Relaxed structures: GaAl5PAs5

Biaxial strain was applied to GaAl5PAs5 in the (0001) plane. Positive strain is tensile. Indices refer to the conventional cell of the ordered crystal (P3m1). The atoms and the rest of the lattice relaxed, so that the only stress is the imposed one.

GaAl5PAs5 (P3m1), relaxed in r2SCAN (our DFT code):
{"group": "P3m1", "cell": {"a": 3.98, "c": 19.651}, "sites": [["Al", "1a", 0, 0, 0.1674], ["Al", "1a", 0, 0, 0.5041], ["Al", "1a", 0, 0, 0.8314], ["Al", "1c", "2/3", "1/3", 0.3357], ["Al", "1c", "2/3", "1/3", 0.6632], ["As", "1a", 0, 0, 0.2929], ["As", "1a", 0, 0, 0.9569], ["As", "1c", "2/3", "1/3", 0.1252], ["As", "1c", "2/3", "1/3", 0.4611], ["As", "1c", "2/3", "1/3", 0.7888], ["Ga", "1c", "2/3", "1/3", 0], ["P", "1a", 0, 0, 0.6254]]}

GaAl5PAs5 (P3m1), relaxed in PBEsol (our DFT code):
{"group": "P3m1", "cell": {"a": 3.977, "c": 19.622}, "sites": [["Al", "1a", 0, 0, 0.1674], ["Al", "1a", 0, 0, 0.5043], ["Al", "1a", 0, 0, 0.8313], ["Al", "1c", "2/3", "1/3", 0.3358], ["Al", "1c", "2/3", "1/3", 0.663], ["As", "1a", 0, 0, 0.293], ["As", "1a", 0, 0, 0.957], ["As", "1c", "2/3", "1/3", 0.125], ["As", "1c", "2/3", "1/3", 0.4613], ["As", "1c", "2/3", "1/3", 0.7886], ["Ga", "1c", "2/3", "1/3", 0.9999], ["P", "1a", 0, 0, 0.6256]]}

GaAl5PAs5 (P3m1), relaxed in SCAN (GPAW):
{"group": "P3m1", "cell": {"a": 3.978, "c": 19.648}, "sites": [["Al", "1a", 0, 0, 0.1672], ["Al", "1a", 0, 0, 0.5045], ["Al", "1a", 0, 0, 0.8316], ["Al", "1c", "2/3", "1/3", 0.3355], ["Al", "1c", "2/3", "1/3", 0.6631], ["As", "1a", 0, 0, 0.2927], ["As", "1a", 0, 0, 0.9569], ["As", "1c", "2/3", "1/3", 0.1252], ["As", "1c", "2/3", "1/3", 0.4611], ["As", "1c", "2/3", "1/3", 0.7887], ["Ga", "1c", "2/3", "1/3", 0], ["P", "1a", 0, 0, 0.6256]]}

GaAl5PAs5 (P3m1), -2.4% biaxial strain in the (0001) plane, relaxed in r2SCAN (our DFT code):
{"group": "P3m1", "cell": {"a": 3.884, "c": 19.859}, "sites": [["Al", "1a", 0, 0, 0.1682], ["Al", "1a", 0, 0, 0.5049], ["Al", "1a", 0, 0, 0.8324], ["Al", "1c", "2/3", "1/3", 0.3365], ["Al", "1c", "2/3", "1/3", 0.6641], ["As", "1a", 0, 0, 0.2919], ["As", "1a", 0, 0, 0.9563], ["As", "1c", "2/3", "1/3", 0.1241], ["As", "1c", "2/3", "1/3", 0.4601], ["As", "1c", "2/3", "1/3", 0.7879], ["Ga", "1c", "2/3", "1/3", 0.0008], ["P", "1a", 0, 0, 0.6247]]}

GaAl5PAs5 (P3m1), -2.4% biaxial strain in the (0001) plane, relaxed in PBEsol (our DFT code):
{"group": "P3m1", "cell": {"a": 3.881, "c": 19.856}, "sites": [["Al", "1a", 0, 0, 0.1682], ["Al", "1a", 0, 0, 0.5052], ["Al", "1a", 0, 0, 0.8325], ["Al", "1c", "2/3", "1/3", 0.3367], ["Al", "1c", "2/3", "1/3", 0.664], ["As", "1a", 0, 0, 0.2919], ["As", "1a", 0, 0, 0.9563], ["As", "1c", "2/3", "1/3", 0.1238], ["As", "1c", "2/3", "1/3", 0.4602], ["As", "1c", "2/3", "1/3", 0.7877], ["Ga", "1c", "2/3", "1/3", 0.0008], ["P", "1a", 0, 0, 0.6247]]}

GaAl5PAs5 (P3m1), -2.4% biaxial strain in the (0001) plane, relaxed in SCAN (GPAW):
{"group": "P3m1", "cell": {"a": 3.882, "c": 19.861}, "sites": [["Al", "1a", 0, 0, 0.1679], ["Al", "1a", 0, 0, 0.5054], ["Al", "1a", 0, 0, 0.8326], ["Al", "1c", "2/3", "1/3", 0.3363], ["Al", "1c", "2/3", "1/3", 0.664], ["As", "1a", 0, 0, 0.2916], ["As", "1a", 0, 0, 0.9562], ["As", "1c", "2/3", "1/3", 0.1241], ["As", "1c", "2/3", "1/3", 0.4602], ["As", "1c", "2/3", "1/3", 0.7879], ["Ga", "1c", "2/3", "1/3", 0.0009], ["P", "1a", 0, 0, 0.6249]]}

GaAl5PAs5 (P3m1), -1.2% biaxial strain in the (0001) plane, relaxed in r2SCAN (our DFT code):
{"group": "P3m1", "cell": {"a": 3.932, "c": 19.752}, "sites": [["Al", "1a", 0, 0, 0.1678], ["Al", "1a", 0, 0, 0.5045], ["Al", "1a", 0, 0, 0.8319], ["Al", "1c", "2/3", "1/3", 0.3361], ["Al", "1c", "2/3", "1/3", 0.6636], ["As", "1a", 0, 0, 0.2925], ["As", "1a", 0, 0, 0.9566], ["As", "1c", "2/3", "1/3", 0.1247], ["As", "1c", "2/3", "1/3", 0.4606], ["As", "1c", "2/3", "1/3", 0.7883], ["Ga", "1c", "2/3", "1/3", 0.0004], ["P", "1a", 0, 0, 0.625]]}

GaAl5PAs5 (P3m1), -1.2% biaxial strain in the (0001) plane, relaxed in PBEsol (our DFT code):
{"group": "P3m1", "cell": {"a": 3.929, "c": 19.736}, "sites": [["Al", "1a", 0, 0, 0.1678], ["Al", "1a", 0, 0, 0.5047], ["Al", "1a", 0, 0, 0.8319], ["Al", "1c", "2/3", "1/3", 0.3362], ["Al", "1c", "2/3", "1/3", 0.6635], ["As", "1a", 0, 0, 0.2924], ["As", "1a", 0, 0, 0.9566], ["As", "1c", "2/3", "1/3", 0.1244], ["As", "1c", "2/3", "1/3", 0.4607], ["As", "1c", "2/3", "1/3", 0.7882], ["Ga", "1c", "2/3", "1/3", 0.0003], ["P", "1a", 0, 0, 0.6252]]}

GaAl5PAs5 (P3m1), -1.2% biaxial strain in the (0001) plane, relaxed in SCAN (GPAW):
{"group": "P3m1", "cell": {"a": 3.93, "c": 19.752}, "sites": [["Al", "1a", 0, 0, 0.1675], ["Al", "1a", 0, 0, 0.5049], ["Al", "1a", 0, 0, 0.8321], ["Al", "1c", "2/3", "1/3", 0.3359], ["Al", "1c", "2/3", "1/3", 0.6635], ["As", "1a", 0, 0, 0.2921], ["As", "1a", 0, 0, 0.9566], ["As", "1c", "2/3", "1/3", 0.1246], ["As", "1c", "2/3", "1/3", 0.4606], ["As", "1c", "2/3", "1/3", 0.7883], ["Ga", "1c", "2/3", "1/3", 0.0004], ["P", "1a", 0, 0, 0.6253]]}

GaAl5PAs5 (P3m1), +1.2% biaxial strain in the (0001) plane, relaxed in r2SCAN (our DFT code):
{"group": "P3m1", "cell": {"a": 4.028, "c": 19.555}, "sites": [["Al", "1a", 0, 0, 0.1671], ["Al", "1a", 0, 0, 0.5037], ["Al", "1a", 0, 0, 0.8309], ["Al", "1c", "2/3", "1/3", 0.3353], ["Al", "1c", "2/3", "1/3", 0.6628], ["As", "1a", 0, 0, 0.2934], ["As", "1a", 0, 0, 0.9572], ["As", "1c", "2/3", "1/3", 0.1257], ["As", "1c", "2/3", "1/3", 0.4615], ["As", "1c", "2/3", "1/3", 0.7891], ["Ga", "1c", "2/3", "1/3", 0.9996], ["P", "1a", 0, 0, 0.6257]]}

GaAl5PAs5 (P3m1), +1.2% biaxial strain in the (0001) plane, relaxed in PBEsol (our DFT code):
{"group": "P3m1", "cell": {"a": 4.024, "c": 19.513}, "sites": [["Al", "1a", 0, 0, 0.1671], ["Al", "1a", 0, 0, 0.5039], ["Al", "1a", 0, 0, 0.8307], ["Al", "1c", "2/3", "1/3", 0.3354], ["Al", "1c", "2/3", "1/3", 0.6625], ["As", "1a", 0, 0, 0.2935], ["As", "1a", 0, 0, 0.9573], ["As", "1c", "2/3", "1/3", 0.1256], ["As", "1c", "2/3", "1/3", 0.4617], ["As", "1c", "2/3", "1/3", 0.789], ["Ga", "1c", "2/3", "1/3", 0.9994], ["P", "1a", 0, 0, 0.6259]]}

GaAl5PAs5 (P3m1), +1.2% biaxial strain in the (0001) plane, relaxed in SCAN (GPAW):
{"group": "P3m1", "cell": {"a": 4.025, "c": 19.55}, "sites": [["Al", "1a", 0, 0, 0.1669], ["Al", "1a", 0, 0, 0.5041], ["Al", "1a", 0, 0, 0.831], ["Al", "1c", "2/3", "1/3", 0.3351], ["Al", "1c", "2/3", "1/3", 0.6627], ["As", "1a", 0, 0, 0.2932], ["As", "1a", 0, 0, 0.9572], ["As", "1c", "2/3", "1/3", 0.1257], ["As", "1c", "2/3", "1/3", 0.4615], ["As", "1c", "2/3", "1/3", 0.7891], ["Ga", "1c", "2/3", "1/3", 0.9996], ["P", "1a", 0, 0, 0.626]]}

GaAl5PAs5 (P3m1), +2.4% biaxial strain in the (0001) plane, relaxed in r2SCAN (our DFT code):
{"group": "P3m1", "cell": {"a": 4.075, "c": 19.465}, "sites": [["Al", "1a", 0, 0, 0.1668], ["Al", "1a", 0, 0, 0.5033], ["Al", "1a", 0, 0, 0.8304], ["Al", "1c", "2/3", "1/3", 0.335], ["Al", "1c", "2/3", "1/3", 0.6625], ["As", "1a", 0, 0, 0.2938], ["As", "1a", 0, 0, 0.9575], ["As", "1c", "2/3", "1/3", 0.1261], ["As", "1c", "2/3", "1/3", 0.4619], ["As", "1c", "2/3", "1/3", 0.7895], ["Ga", "1c", "2/3", "1/3", 0.9993], ["P", "1a", 0, 0, 0.626]]}

GaAl5PAs5 (P3m1), +2.4% biaxial strain in the (0001) plane, relaxed in PBEsol (our DFT code):
{"group": "P3m1", "cell": {"a": 4.072, "c": 19.41}, "sites": [["Al", "1a", 0, 0, 0.1667], ["Al", "1a", 0, 0, 0.5035], ["Al", "1a", 0, 0, 0.8302], ["Al", "1c", "2/3", "1/3", 0.335], ["Al", "1c", "2/3", "1/3", 0.6621], ["As", "1a", 0, 0, 0.294], ["As", "1a", 0, 0, 0.9575], ["As", "1c", "2/3", "1/3", 0.1261], ["As", "1c", "2/3", "1/3", 0.4622], ["As", "1c", "2/3", "1/3", 0.7894], ["Ga", "1c", "2/3", "1/3", 0.9991], ["P", "1a", 0, 0, 0.6262]]}

GaAl5PAs5 (P3m1), +2.4% biaxial strain in the (0001) plane, relaxed in SCAN (GPAW):
{"group": "P3m1", "cell": {"a": 4.073, "c": 19.457}, "sites": [["Al", "1a", 0, 0, 0.1666], ["Al", "1a", 0, 0, 0.5035], ["Al", "1a", 0, 0, 0.8304], ["Al", "1c", "2/3", "1/3", 0.3352], ["Al", "1c", "2/3", "1/3", 0.6628], ["As", "1a", 0, 0, 0.2937], ["As", "1a", 0, 0, 0.9572], ["As", "1c", "2/3", "1/3", 0.1259], ["As", "1c", "2/3", "1/3", 0.4621], ["As", "1c", "2/3", "1/3", 0.7896], ["Ga", "1c", "2/3", "1/3", 0.999], ["P", "1a", 0, 0, 0.626]]}

GaAl5PAs5 (P3m1), +2.4% biaxial strain in the (0001) plane, other dimensions held, relaxed in r2SCAN (our DFT code):
{"group": "P3m1", "cell": {"a": 4.075, "c": 19.651}, "sites": [["Al", "1a", 0, 0, 0.167], ["Al", "1a", 0, 0, 0.5035], ["Al", "1a", 0, 0, 0.8307], ["Al", "1c", "2/3", "1/3", 0.3352], ["Al", "1c", "2/3", "1/3", 0.6627], ["As", "1a", 0, 0, 0.2936], ["As", "1a", 0, 0, 0.9573], ["As", "1c", "2/3", "1/3", 0.1259], ["As", "1c", "2/3", "1/3", 0.4617], ["As", "1c", "2/3", "1/3", 0.7893], ["Ga", "1c", "2/3", "1/3", 0.9995], ["P", "1a", 0, 0, 0.6257]]}

GaAl5PAs5 (P3m1), +2.4% biaxial strain in the (0001) plane, other dimensions held, relaxed in PBEsol (our DFT code):
{"group": "P3m1", "cell": {"a": 4.072, "c": 19.622}, "sites": [["Al", "1a", 0, 0, 0.167], ["Al", "1a", 0, 0, 0.5037], ["Al", "1a", 0, 0, 0.8305], ["Al", "1c", "2/3", "1/3", 0.3353], ["Al", "1c", "2/3", "1/3", 0.6624], ["As", "1a", 0, 0, 0.2937], ["As", "1a", 0, 0, 0.9573], ["As", "1c", "2/3", "1/3", 0.1258], ["As", "1c", "2/3", "1/3", 0.4619], ["As", "1c", "2/3", "1/3", 0.7891], ["Ga", "1c", "2/3", "1/3", 0.9993], ["P", "1a", 0, 0, 0.6259]]}

GaAl5PAs5 (P3m1), +2.4% biaxial strain in the (0001) plane, other dimensions held, relaxed in SCAN (GPAW):
{"group": "P3m1", "cell": {"a": 4.073, "c": 19.648}, "sites": [["Al", "1a", 0, 0, 0.1669], ["Al", "1a", 0, 0, 0.5038], ["Al", "1a", 0, 0, 0.8308], ["Al", "1c", "2/3", "1/3", 0.335], ["Al", "1c", "2/3", "1/3", 0.6626], ["As", "1a", 0, 0, 0.2934], ["As", "1a", 0, 0, 0.9573], ["As", "1c", "2/3", "1/3", 0.126], ["As", "1c", "2/3", "1/3", 0.4616], ["As", "1c", "2/3", "1/3", 0.7892], ["Ga", "1c", "2/3", "1/3", 0.9996], ["P", "1a", 0, 0, 0.6258]]}
